Relaxed structures: ZrTiPd2

In ZrTiPd2, a fraction x of the Ti atoms was replaced by Hf. Every composition used one cell of 12 atoms with 3 of these sites, and the atoms and the lattice relaxed.

ZrTiPd2 (P4/mmm), relaxed in r2SCAN (our DFT code):
{"group": "P4/mmm", "cell": {"a": 3.111, "c": 7.042}, "sites": [["Pd", "2h", 0.5, 0.5, 0.2881], ["Ti", "1b", 0, 0, 0.5], ["Zr", "1a", 0, 0, 0]]}

ZrTiPd2 (P4/mmm), relaxed in PBEsol (our DFT code):
{"group": "P4/mmm", "cell": {"a": 3.069, "c": 7.041}, "sites": [["Pd", "2h", 0.5, 0.5, 0.2852], ["Ti", "1b", 0, 0, 0.5], ["Zr", "1a", 0, 0, 0]]}

ZrTiPd2 (started in P4/mmm), relaxed in MS-PBEl (VASP):
{"group": "Cmmm", "cell": {"a": 4.4, "b": 4.402, "c": 7.038}, "sites": [["Pd", "4l", 0, 0.5, 0.2875], ["Ti", "2d", 0, 0, 0.5], ["Zr", "2a", 0, 0, 0]]}

ZrTiPd2 (started in P4/mmm), relaxed in r2SCAN+SOC (our DFT code):
{"group": "Cmmm", "cell": {"a": 4.394, "b": 4.395, "c": 7.053}, "sites": [["Pd", "4l", 0, 0.5, 0.2881], ["Ti", "2d", 0, 0, 0.5], ["Zr", "2a", 0, 0, 0]]}

ZrTiPd2 (started in P4/mmm), relaxed in HSE06 (our DFT code):
{"group": "Cmmm", "cell": {"a": 4.399, "b": 4.4, "c": 7.03}, "sites": [["Pd", "4l", 0, 0.5, 0.2904], ["Ti", "2d", 0, 0, 0.5], ["Zr", "2a", 0, 0, 0]]}

ZrTiPd2 (started in P4/mmm), relaxed in optB88-vdW (SIESTA):
{"group": "Cmmm", "cell": {"a": 4.411, "b": 4.412, "c": 7.071}, "sites": [["Pd", "4l", 0, 0.5, 0.2843], ["Ti", "2d", 0, 0, 0.5], ["Zr", "2a", 0, 0, 0]]}

Zr3HfTi2Pd6 (Cmmm), relaxed in PBEsol (our DFT code):
{"group": "Cmmm", "cell": {"a": 4.395, "b": 13.206, "c": 7.055}, "sites": [["Hf", "2d", 0, 0, 0.5], ["Pd", "4l", 0, 0.5, 0.2772], ["Pd", "8n", 0, 0.1719, 0.2826], ["Ti", "4j", 0, 0.3329, 0.5], ["Zr", "2a", 0, 0, 0], ["Zr", "4i", 0, 0.3335, 0]]}

Zr3HfTi2Pd6 (Cmmm), relaxed in MS-PBEl (VASP):
{"group": "Cmmm", "cell": {"a": 4.45, "b": 13.356, "c": 7.057}, "sites": [["Hf", "2d", 0, 0, 0.5], ["Pd", "4l", 0, 0.5, 0.2809], ["Pd", "8n", 0, 0.1714, 0.2853], ["Ti", "4j", 0, 0.3327, 0.5], ["Zr", "2a", 0, 0, 0], ["Zr", "4i", 0, 0.3332, 0]]}

Zr3HfTi2Pd6 (Cmmm), relaxed in r2SCAN+SOC (our DFT code):
{"group": "Cmmm", "cell": {"a": 4.446, "b": 13.354, "c": 7.078}, "sites": [["Hf", "2d", 0, 0, 0.5], ["Pd", "4l", 0, 0.5, 0.2808], ["Pd", "8n", 0, 0.1721, 0.286], ["Ti", "4j", 0, 0.3331, 0.5], ["Zr", "2a", 0, 0, 0], ["Zr", "4i", 0, 0.3332, 0]]}

Zr3HfTi2Pd6 (Cmmm), relaxed in HSE06 (our DFT code):
{"group": "Cmmm", "cell": {"a": 4.456, "b": 13.394, "c": 7.053}, "sites": [["Hf", "2d", 0, 0, 0.5], ["Pd", "4l", 0, 0.5, 0.2819], ["Pd", "8n", 0, 0.1735, 0.2881], ["Ti", "4j", 0, 0.3334, 0.5], ["Zr", "2a", 0, 0, 0], ["Zr", "4i", 0, 0.3329, 0]]}

Zr3HfTi2Pd6 (Cmmm), relaxed in optB88-vdW (SIESTA):
{"group": "Cmmm", "cell": {"a": 4.467, "b": 13.412, "c": 7.083}, "sites": [["Hf", "2d", 0, 0, 0.5], ["Pd", "4l", 0, 0.5, 0.2766], ["Pd", "8n", 0, 0.1713, 0.2811], ["Ti", "4j", 0, 0.3325, 0.5], ["Zr", "2a", 0, 0, 0], ["Zr", "4i", 0, 0.3337, 0]]}

Zr3Hf2TiPd6 (Cmmm), relaxed in PBEsol (our DFT code):
{"group": "Cmmm", "cell": {"a": 4.451, "b": 13.36, "c": 7.07}, "sites": [["Hf", "4j", 0, 0.3341, 0.5], ["Pd", "4l", 0, 0.5, 0.2766], ["Pd", "8n", 0, 0.1603, 0.2762], ["Ti", "2d", 0, 0, 0.5], ["Zr", "2a", 0, 0, 0], ["Zr", "4i", 0, 0.3325, 0]]}

Zr3Hf2TiPd6 (Cmmm), relaxed in HSE06 (our DFT code):
{"group": "Cmmm", "cell": {"a": 4.487, "b": 13.707, "c": 7.05}, "sites": [["Hf", "4j", 0, 0.3324, 0.5], ["Pd", "4l", 0, 0.5, 0.2836], ["Pd", "8n", 0, 0.1531, 0.2802], ["Ti", "2d", 0, 0, 0.5], ["Zr", "2a", 0, 0, 0], ["Zr", "4i", 0, 0.3336, 0]]}

ZrHfPd2 (Cmmm), relaxed in r2SCAN (our DFT code):
{"group": "Cmmm", "cell": {"a": 4.55, "b": 4.553, "c": 7.116}, "sites": [["Hf", "2d", 0, 0, 0.5], ["Pd", "4l", 0, 0.5, 0.2763], ["Zr", "2a", 0, 0, 0]]}

ZrHfPd2 (Cmmm), relaxed in PBEsol (our DFT code):
{"group": "Cmmm", "cell": {"a": 4.505, "b": 4.508, "c": 7.07}, "sites": [["Hf", "2d", 0, 0, 0.5], ["Pd", "4l", 0, 0.5, 0.2723], ["Zr", "2a", 0, 0, 0]]}

ZrHfPd2 (Cmmm), relaxed in r2SCAN+SOC (our DFT code):
{"group": "Cmmm", "cell": {"a": 4.546, "b": 4.55, "c": 7.122}, "sites": [["Hf", "2d", 0, 0, 0.5], ["Pd", "4l", 0, 0.5, 0.2769], ["Zr", "2a", 0, 0, 0]]}

ZrHfPd2 (Cmmm), relaxed in HSE06 (our DFT code):
{"group": "Cmmm", "cell": {"a": 4.569, "b": 4.572, "c": 7.096}, "sites": [["Hf", "2d", 0, 0, 0.5], ["Pd", "4l", 0, 0.5, 0.2778], ["Zr", "2a", 0, 0, 0]]}
